Tetragonal La2Co2SnSi from first principles

La2Co2SnSi was derived from La2Co2GeSi (P4mm) by replacing Ge by Sn.

We optimised the atoms and lattice with plane-wave r2SCAN in our DFT code, keeping the symmetry. We then ran PBEsol+SOC (VASP) on the result. For comparison we relaxed it with PBEsol (our DFT code).

Computing times, on virtual CPUs of a shared AMD EPYC server
Method | k-points | One run
r2SCAN (our DFT code) | 10×10×6 | 2.5 min on 2 CPUs
PBEsol (our DFT code) | 10×10×6 | 1.8 min on 1 CPU
PBEsol+SOC (VASP) | 10×10×6 | not given
r2SCAN+rVV10 (our DFT code) | 10×10×6 | 2.1 min on 1 CPU
PBEsol+DMFT (w2dynamics) | 8×8×6 | not given
One run is the wall time to compute the 6-atom cell from scratch, at fixed geometry with those k-points, plus any analysis of its bands, orbitals and charges, which differs between methods. DMFT's k-points and times are for primitive cells, which can have fewer atoms, and one run covers its bands and all the iterations of its loop.

r2SCAN tends to overstate a metal's moments. The density of states is a broadened average over interpolated bands, and can be 20% or more from the value at the Fermi level itself. Bulk La2Co2SnSi was computed with parallel spins. At its relaxed geometry under PBEsol, the lower of two antiparallel starts ends within 15 meV per magnetic atom, so the true order is left open. That test may not hold for r2SCAN, which finds much larger moments.

The crystal is tetragonal, P4mm (No. 99), with a = 4.431 Å, c = 6.864 Å. Its sites are Si 1b (1/2, 1/2, 0.855); Co 2c (0, 1/2, 0.708); Sn 1a (0, 0, 0.496); La 1a (0, 0, 0.988), 1b (1/2, 1/2, 0.381).

At 0 K, r2SCAN finds no imaginary vibration at the zone centre.

Property | r2SCAN | PBEsol | PBEsol+SOC
Formation energy (eV/atom) | −0.531 | −0.563 | n/a
Spin moment per atom (μB) | 0.48 | 0.14 | 0.24
Volume per atom (Å³) | 22.46 | 20.91 | n/a
Bulk modulus (GPa) | n/a | 68 | n/a
Density of states at E_F (states/eV per atom) | 0.55 | 0.60 | 0.85
Shear modulus (GPa) | n/a | 29 | n/a

It has no band gap in r2SCAN, and the states at the Fermi level are mainly Co d and La d. PBEsol in the program GPAW has no result, as it didn't converge within the allowed steps. Dynamical mean-field theory (PBEsol+DMFT in w2dynamics; U = 7.3 eV and J = 0.88 eV on Co d; no 4f states) describes the paramagnet at 600 K. Such results depend on U and J. The paramagnet is a metal whose quasiparticles are damped, so its mass enhancement is rough. It has a mass enhancement of 2.3 and no large unscreened d moment.